Relaxed structures: WTiO4

Shear strain was applied to WTiO4 between [100] and [010]. The strain is the decrease of the right angle between them, in hundredths of a radian. Indices refer to the conventional cell of the ordered crystal (Cmmm). On the tetragonal axes of the simpler crystal in which Ti and W aren't told apart, [010] is of the type <110> and [100] is of the type <110>. Only the atoms relaxed in the strained cells.

WTiO4 (Cmmm), +1.2% shear strain between [100] and [010], relaxed in PBE (GPAW):
{"group": "P2/m", "cell": {"a": 4.78, "b": 2.873, "c": 4.838, "beta": 92.0}, "sites": [["O", "2m", 0.2096, 0, 0.795], ["O", "2n", 0.2928, 0.5, 0.2965], ["Ti", "1g", 0.5, 0, 0.5], ["W", "1b", 0, 0.5, 0]]}

WTiO4 (Cmmm), +2.4% shear strain between [100] and [010], relaxed in PBE (GPAW):
{"group": "P2/m", "cell": {"a": 4.751, "b": 2.873, "c": 4.867, "beta": 92.0}, "sites": [["O", "2m", 0.2119, 0, 0.7973], ["O", "2n", 0.2909, 0.5, 0.2984], ["Ti", "1g", 0.5, 0, 0.5], ["W", "1b", 0, 0.5, 0]]}

WTiO4 (Cmmm), +3.6% shear strain between [100] and [010], relaxed in PBE (GPAW):
{"group": "P2/m", "cell": {"a": 4.723, "b": 2.873, "c": 4.896, "beta": 92.0}, "sites": [["O", "2m", 0.2142, 0, 0.7995], ["O", "2n", 0.289, 0.5, 0.3001], ["Ti", "1g", 0.5, 0, 0.5], ["W", "1b", 0, 0.5, 0]]}
